Crystal record: BaSr2O3 (P-3m1)

The starting structure is that of SrO (Fm-3m), with 1/3 of the Sr replaced by Ba in one ordered arrangement.

How was it computed?
We optimised the atoms and lattice with plane-wave PBEsol in VASP, keeping the symmetry. We then ran G0W0@PBE (ABINIT) on the result. For comparison we relaxed it with the machine-learned potential SevenNet-l3i5 and r2SCAN (VASP).

Computing times, on virtual CPUs of a shared server
Method | k-points | One run
PBEsol (VASP) | 8×8×3 | not given
r2SCAN (VASP) | 8×8×3 | not given
HSE06@PBE (GPAW) | 4×4×2 | 66 s on 2 CPUs
G0W0@PBE (ABINIT) | 4×4×1 | not given
SevenNet-l3i5 | n/a | under 1 s on 1 CPU
One run is the wall time to compute the 6-atom cell from scratch, at fixed geometry with those k-points, plus any analysis of its bands, orbitals and charges, which differs between methods.

The G0W0@PBE gap is rough, as its k-mesh is coarse. A static permittivity above about 25 can be sensitive to the pseudopotential for Ba. Programs then differ by 10 to 40%, and two that agree can share an error.

Where are the atoms?
The crystal is trigonal (P-3m1). Its primitive cell in extended XYZ format, in Å:
6
Lattice="0 3.21 1.8533 0 -3.21 1.8533 9.1311 0 0" pbc="T T T"
O 7.487 -1.07 1.853
O 4.566 0 0
O 1.644 1.07 1.853
Sr 6.027 1.07 1.853
Sr 3.105 -1.07 1.853
Ba 0 0 0

Ba has 6 O at 2.70 Å; Sr has 6 O at 2.59 Å.

What does the calculation predict?
Property | PBEsol | G0W0@PBE | SevenNet-l3i5 | r2SCAN
Band gap (eV) | 2.65 | 4.20 | n/a | 3.17
Formation energy (eV/atom) | −2.751 | n/a | −2.633 | −2.926
Volume per atom (Å³) | 18.11 | n/a | 19.05 | 18.54
Mean static permittivity | 29.0 | n/a | n/a | n/a
Bulk modulus (GPa) | 87 | n/a | 78 | n/a
Harmonic-mean electron mass (m_e) | 0.522 | n/a | n/a | 0.542

In PBEsol the gap is direct; the valence edge is mainly O p; the conduction edge is mainly Sr d and Ba d.

What is known of its stability?
At 0 K, PBEsol finds no imaginary vibration at the zone centre.